Orthorhombic Ag2CdSnS4 from first principles

Ag2CdSnS4 was derived from Ag2CdGeS4 (Pmn21) by replacing Ge by Sn.

How was it computed?
HSE06: hybrid DFT (VASP), gave the structure
r2SCAN: meta-GGA DFT (VASP), relaxed for itself
PET-OMAD-S: machine-learned potential, relaxed for itself

Computing times, on virtual CPUs of a shared Intel Xeon server
Method | k-points | One run
HSE06 (VASP) | 3×3×3 | not given
r2SCAN (VASP) | 4×4×4 | not given
TASK (GPAW) | 4×4×4 | 13 min on 8 CPUs
LC-ωPBE (VASP) | 2×2×2 | not given
G0W0@HSE06 (VASP) | 1×1×2 | not given
evGW@r2SCAN (VASP) | 1×1×2 | not given
PET-OMAD-S | n/a | under 1 s on 1 CPU
One run is the wall time to compute the 16-atom cell from scratch, at fixed geometry with those k-points, plus any analysis of its bands, orbitals and charges, which differs between methods. Semilocal runs correct the energies, forces and stresses of HSE06 (VASP) for a coarse k-mesh, and a single run's time leaves them out.

The formation energy's elemental references include the S8 molecule. The HSE06 k-mesh is coarse, which can put its gap about 0.05 eV off.

Where are the atoms?
{"space_group": "Pmn21 (No. 31)", "abc_angstrom": [8.086, 7.252, 6.778], "angles": [90, 90, 90], "sites": [["S", "2a", 0, 0.642, 0.1397], ["S", "2a", 0, 0.329, 0.6612], ["S", "4b", 0.2412, 0.1677, 0.1289], ["Sn", "2a", 0, 0.3323, 0.0158], ["Ag", "4b", 0.2531, 0.1698, 0.5064], ["Cd", "2a", 0, 0.6525, 0.5183]]}

What does the calculation predict?
Property | Method and value
Band gap (eV) | HSE06 gives 1.49, r2SCAN gives 0.73
Formation energy (eV/atom) | HSE06 gives −0.443, r2SCAN gives −0.459, PET-OMAD-S gives −0.352
Volume per atom (Å³) | HSE06 gives 24.84, r2SCAN gives 24.58, PET-OMAD-S gives 23.77
Bulk modulus (GPa) | PET-OMAD-S gives 58

In HSE06 the gap is direct; the valence edge is mainly S p and Ag d. evGW@r2SCAN tends to overestimate gaps. The self-consistent evGW@r2SCAN in the program VASP gives a band gap of 1.34 eV. LC-ωPBE typically makes a semiconductor's gap 4.5 eV too wide. The hybrid LC-ωPBE in the program VASP disagrees on the band gap, giving 6.42 eV. PBEsol in the program VASP disagrees on the band gap, giving 0.20 eV.

What is known of its stability?
At 0 K, PET-OMAD-S finds no imaginary vibration in a supercell of 32 atoms.